Relaxed structures: Cs2TlFeF6

Films of Cs2TlFeF6 with (110) faces were cut to different thicknesses. Each has the bulk's composition, and bare surfaces. Indices refer to the conventional cell of the ordered crystal (Fm-3m). The in-plane lattice was held at the bulk's, and all atoms relaxed.

Cs2TlFeF6 (Fm-3m), spin-polarized, relaxed in PBE (Quantum ESPRESSO):
{"group": "Fm-3m", "cell": {"a": 9.383}, "sites": [["Cs", "8c", 0.25, 0.25, 0.25], ["F", "24e", 0, 0, 0.2104], ["Fe", "4a", 0, 0, 0], ["Tl", "4b", 0, 0, 0.5]]}

The (110) surface of Cs2TlFeF6 (Fm-3m), 6.6 Å film, spin-polarized, relaxed in PBE (Quantum ESPRESSO):
20
Lattice="6.6344 0 0 0 9.3825 0 0 0 19.108" pbc="T T F"
F 1.862 4.691 7.039
F 4.773 4.691 7.039
Tl 3.317 0 7.712
Cs 0 2.569 7.878
Cs 0 6.814 7.878
F 3.317 2.701 8.344
Fe 3.317 4.691 8.262
F 3.317 6.682 8.344
F 1.398 0 9.308
F 5.236 0 9.308
F 1.919 4.691 9.8
F 4.716 4.691 9.8
Fe 0 0 10.846
F 0 1.99 10.764
F 0 7.392 10.764
Cs 3.317 2.122 11.23
Cs 3.317 7.26 11.23
Tl 0 4.691 11.396
F 1.455 0 12.069
F 5.179 0 12.069

The (110) surface of Cs2TlFeF6 (Fm-3m), 9.9 Å film, spin-polarized, relaxed in PBE (Quantum ESPRESSO):
30
Lattice="6.6344 0 0 0 9.3825 0 0 0 22.4226" pbc="T T F"
F 1.845 4.691 6.709
F 4.79 4.691 6.709
Cs 0 2.662 7.851
Fe 3.317 4.691 7.921
Cs 0 6.72 7.851
Tl 3.317 0 8.028
F 3.317 2.679 8.074
F 3.317 6.703 8.074
F 1.929 4.691 9.398
F 4.706 4.691 9.398
F 1.416 0 9.783
F 5.218 0 9.783
Fe 0 0 11.211
F 0 1.937 11.211
Cs 3.317 2.469 11.211
Tl 0 4.691 11.211
Cs 3.317 6.914 11.211
F 0 7.445 11.211
F 1.416 0 12.64
F 5.218 0 12.64
F 1.929 4.691 13.025
F 4.706 4.691 13.025
F 3.317 2.679 14.348
F 3.317 6.703 14.348
Tl 3.317 0 14.395
Fe 3.317 4.691 14.502
Cs 0 2.662 14.571
Cs 0 6.72 14.571
F 1.845 4.691 15.713
F 4.79 4.691 15.713

The (110) surface of Cs2TlFeF6 (Fm-3m), 13.3 Å film, spin-polarized, relaxed in PBE (Quantum ESPRESSO):
40
Lattice="6.6344 0 0 0 9.3825 0 0 0 25.7373" pbc="T T F"
F 1.856 4.691 6.861
F 4.778 4.691 6.861
Tl 3.317 0 7.799
Cs 0 2.631 7.902
Cs 0 6.752 7.902
Fe 3.317 4.691 8.078
F 3.317 2.685 8.21
F 3.317 6.697 8.21
F 1.406 0 9.48
F 5.229 0 9.48
F 1.928 4.691 9.583
F 4.706 4.691 9.583
Fe 0 0 10.936
F 0 1.965 10.921
F 0 7.417 10.921
Cs 3.317 2.377 11.203
Cs 3.317 7.006 11.203
Tl 0 4.691 11.363
F 1.403 0 12.296
F 5.231 0 12.296
F 1.914 4.691 13.442
F 4.72 4.691 13.442
Tl 3.317 0 14.374
Cs 0 2.314 14.534
Cs 0 7.068 14.534
F 3.317 2.726 14.816
Fe 3.317 4.691 14.801
F 3.317 6.656 14.816
F 1.389 0 16.155
F 5.245 0 16.155
F 1.912 4.691 16.258
F 4.723 4.691 16.258
F 0 2.006 17.527
F 0 7.376 17.527
Fe 0 0 17.659
Cs 3.317 2.06 17.835
Cs 3.317 7.322 17.835
Tl 0 4.691 17.938
F 1.461 0 18.877
F 5.174 0 18.877
